Relaxed structures: InS

Films of InS with (010) faces were cut to different thicknesses. Each has the bulk's composition, and bare surfaces. The in-plane lattice was held at the bulk's, and all atoms relaxed.

InS (Pnnm), relaxed in PBE (GPAW):
{"group": "Pnnm", "cell": {"a": 4.824, "b": 10.687, "c": 3.99}, "sites": [["In", "4g", 0.1214, 0.1201, 0], ["S", "4g", 0.0512, 0.6553, 0]]}

The (010) surface of InS (Pnnm), 5.3 Å film, relaxed in PBE (GPAW):
4
Lattice="3.9903 0 0 0 4.8236 0 0 0 15.7755" pbc="T T F"
S 0 4.656 6.514
In 1.995 2.918 6.686
In 0 0.507 9.089
S 1.995 2.244 9.261

The (010) surface of InS (Pnnm), 10.7 Å film, relaxed in PBE (GPAW):
8
Lattice="3.9903 0 0 0 4.8236 0 0 0 21.1191" pbc="T T F"
In 1.995 3.035 6.641
S 0 4.781 6.764
S 1.995 2.274 9.097
In 0 0.621 9.263
In 0 4.203 11.856
S 1.995 2.55 12.022
S 0 0.043 14.355
In 1.995 1.789 14.479

The (010) surface of InS (Pnnm), 16.0 Å film, relaxed in PBE (GPAW):
12
Lattice="3.9903 0 0 0 4.8236 0 0 0 26.4628" pbc="T T F"
In 1.995 2.946 6.608
S 0 4.693 6.703
S 1.995 2.193 9.052
In 0 0.568 9.222
In 0 4.199 11.817
S 1.995 2.622 12.236
S 0 0.21 14.227
In 1.995 1.787 14.645
In 1.995 2.98 17.241
S 0 4.604 17.411
S 1.995 2.281 19.759
In 0 0.535 19.855

The (010) surface of InS (Pnnm), 21.4 Å film, relaxed in PBE (GPAW):
16
Lattice="3.9903 0 0 0 4.8236 0 0 0 31.8064" pbc="T T F"
In 1.995 2.971 6.6
S 0 4.717 6.701
S 1.995 2.22 9.043
In 0 0.596 9.219
In 0 4.234 11.819
S 1.995 2.653 12.217
S 0 0.244 14.231
In 1.995 1.824 14.619
In 1.995 3 17.187
S 0 4.58 17.576
S 1.995 2.171 19.589
In 0 0.59 19.987
In 0 4.227 22.587
S 1.995 2.604 22.764
S 0 0.106 25.106
In 1.995 1.852 25.206
